Relaxed structures: Ti6C2N

Films of Ti6C2N were cut with (001), (100) or (101) faces. Each has the bulk's composition, and bare surfaces. Indices refer to the conventional cell of the ordered crystal (P42/mnm). On the tetragonal axes of the simpler crystal in which C and N aren't told apart, (001) is of the type {001}, (100) is of the type {100} and (101) is of the type {301}. The in-plane lattice was held at the bulk's, and all atoms relaxed.

The (001) surface of Ti6C2N (P42/mnm), 9.2 Å film, relaxed in r2SCAN:
18
Lattice="4.9859 0 0 0 4.9859 0 0 0 20.6974" pbc="T T F"
C 2.493 2.493 6.54
Ti 3.878 1.108 6.609
Ti 1.108 3.878 6.609
N 0 0 7.951
Ti 1.472 1.472 8.058
Ti 3.514 3.514 8.058
Ti 3.979 1.007 9.533
Ti 1.007 3.979 9.533
C 2.493 2.493 9.616
C 0 0 11.081
Ti 1.486 1.486 11.164
Ti 3.5 3.5 11.164
Ti 3.965 1.021 12.64
Ti 1.021 3.965 12.64
N 2.493 2.493 12.746
Ti 1.385 1.385 14.088
Ti 3.601 3.601 14.088
C 0 0 14.157

The (001) surface of Ti6C2N (P42/mnm), 9.2 Å film, relaxed in PBEsol:
18
Lattice="4.9535 0 0 0 4.9535 0 0 0 20.6974" pbc="T T F"
Ti 3.863 1.09 6.64
C 2.477 2.477 6.562
Ti 1.09 3.863 6.64
N 0 0 7.984
Ti 1.462 1.462 8.07
Ti 3.491 3.491 8.07
Ti 3.956 0.998 9.539
Ti 0.998 3.956 9.539
C 2.477 2.477 9.615
C 0 0 11.083
Ti 1.479 1.479 11.159
Ti 3.475 3.475 11.159
Ti 3.939 1.014 12.628
Ti 1.014 3.939 12.628
N 2.477 2.477 12.713
C 0 0 14.136
Ti 1.387 1.387 14.057
Ti 3.567 3.567 14.057

The (100) surface of Ti6C2N (P42/mnm), 9.9 Å film, relaxed in r2SCAN:
36
Lattice="4.9859 0 0 0 9.289 0 0 0 22.446" pbc="T T F"
Ti 3.849 4.645 6.731
Ti 3.852 1.526 6.774
Ti 3.852 7.763 6.774
C 0.009 3.081 7.304
C 0.009 6.208 7.304
N 4.95 0 7.372
Ti 1.126 1.516 8.302
Ti 1.135 4.645 8.292
Ti 1.126 7.773 8.302
Ti 3.629 0 9.095
Ti 3.633 3.123 9.078
Ti 3.633 6.166 9.078
C 2.483 1.563 9.989
N 2.489 4.645 9.98
C 2.483 7.726 9.989
Ti 1.373 0 10.846
Ti 1.376 3.124 10.823
Ti 1.376 6.165 10.823
Ti 3.869 1.52 11.623
Ti 3.866 4.645 11.6
Ti 3.869 7.769 11.623
N 4.982 0 12.466
C 4.976 3.081 12.457
C 4.976 6.208 12.457
Ti 1.14 1.521 13.368
Ti 1.136 4.645 13.351
Ti 1.14 7.768 13.368
Ti 3.619 3.129 14.144
Ti 3.619 6.16 14.144
Ti 3.628 0 14.154
C 2.501 1.563 15.142
N 2.457 4.645 15.074
C 2.501 7.726 15.142
Ti 1.357 0 15.715
Ti 1.359 3.119 15.672
Ti 1.359 6.17 15.672

The (100) surface of Ti6C2N (P42/mnm), 9.9 Å film, relaxed in PBEsol:
36
Lattice="4.9535 0 0 0 9.2198 0 0 0 22.446" pbc="T T F"
Ti 3.806 1.514 6.826
Ti 3.807 4.61 6.779
Ti 3.806 7.706 6.826
N 4.924 0 7.412
C 0.009 3.06 7.353
C 0.009 6.16 7.353
Ti 1.119 1.501 8.317
Ti 1.132 4.61 8.316
Ti 1.119 7.719 8.317
Ti 3.625 0 9.13
Ti 3.625 3.1 9.115
Ti 3.625 6.119 9.115
C 2.473 1.549 9.992
N 2.477 4.61 9.984
C 2.473 7.671 9.992
Ti 1.356 0 10.843
Ti 1.361 3.1 10.82
Ti 1.361 6.12 10.82
Ti 3.837 1.51 11.627
Ti 3.833 4.61 11.603
Ti 3.837 7.71 11.627
N 0 0 12.462
C 4.949 3.061 12.454
C 4.949 6.159 12.454
Ti 1.148 1.509 13.331
Ti 1.149 4.61 13.316
Ti 1.148 7.71 13.331
Ti 3.609 0 14.13
Ti 3.596 3.109 14.129
Ti 3.596 6.111 14.129
N 2.447 4.61 15.034
C 2.485 1.55 15.093
C 2.485 7.67 15.093
Ti 1.329 3.096 15.62
Ti 1.329 6.124 15.62
Ti 1.33 0 15.667

The (101) surface of Ti6C2N (P42/mnm), 8.7 Å film, relaxed in r2SCAN:
36
Lattice="10.5426 0 0 0 4.9859 0 0 0 20.5527" pbc="T T F"
Ti 1.971 3.587 6.648
Ti 7.242 3.892 6.648
Ti 3.931 1.107 6.741
Ti 9.202 1.386 6.741
C 0.288 2.524 6.721
C 5.559 4.955 6.721
N 8.214 0.005 7.989
N 2.943 2.488 7.989
Ti 4.697 3.622 8.04
Ti 9.968 3.856 8.04
Ti 1.221 1.242 8.082
Ti 6.492 1.251 8.082
Ti 7.432 3.634 9.488
Ti 2.161 3.845 9.488
Ti 9.128 1.102 9.555
Ti 3.857 1.391 9.555
C 5.64 2.503 9.581
C 0.368 4.976 9.581
C 3.09 0.01 10.971
C 8.361 2.483 10.971
Ti 10.144 3.595 10.998
Ti 4.873 3.884 10.998
Ti 1.297 1.141 11.065
Ti 6.569 1.352 11.065
Ti 4.032 1.13 12.512
Ti 9.304 1.363 12.512
Ti 2.238 3.744 12.47
Ti 7.509 3.735 12.47
N 0.515 2.498 12.564
N 5.786 4.98 12.564
C 8.442 0.031 13.832
C 3.171 2.462 13.832
Ti 4.799 3.6 13.812
Ti 10.07 3.879 13.812
Ti 6.759 1.094 13.905
Ti 1.487 1.399 13.905

The (101) surface of Ti6C2N (P42/mnm), 8.7 Å film, relaxed in PBEsol:
36
Lattice="10.4662 0 0 0 4.9535 0 0 0 20.5527" pbc="T T F"
C 0.282 2.502 6.73
Ti 1.96 3.573 6.683
Ti 7.193 3.858 6.683
C 5.515 4.928 6.73
Ti 3.88 1.112 6.784
Ti 9.114 1.365 6.784
N 8.152 0.004 8.03
N 2.918 2.472 8.03
Ti 6.434 1.223 8.109
Ti 1.201 1.254 8.109
Ti 4.66 3.61 8.058
Ti 9.893 3.82 8.058
Ti 7.375 3.611 9.489
Ti 2.142 3.819 9.489
Ti 9.058 1.093 9.561
Ti 3.825 1.383 9.561
C 5.597 2.485 9.585
C 0.363 4.945 9.585
C 3.07 0.009 10.968
C 8.303 2.468 10.968
Ti 10.075 3.57 10.991
Ti 4.841 3.86 10.991
Ti 1.291 1.134 11.064
Ti 6.524 1.343 11.064
Ti 2.232 3.7 12.443
Ti 7.465 3.731 12.443
Ti 4.006 1.133 12.494
Ti 9.24 1.344 12.494
N 0.515 2.481 12.523
N 5.748 4.949 12.523
C 8.384 0.025 13.823
C 3.151 2.452 13.823
Ti 4.786 3.589 13.769
Ti 10.019 3.841 13.769
Ti 6.706 1.096 13.87
Ti 1.473 1.381 13.87
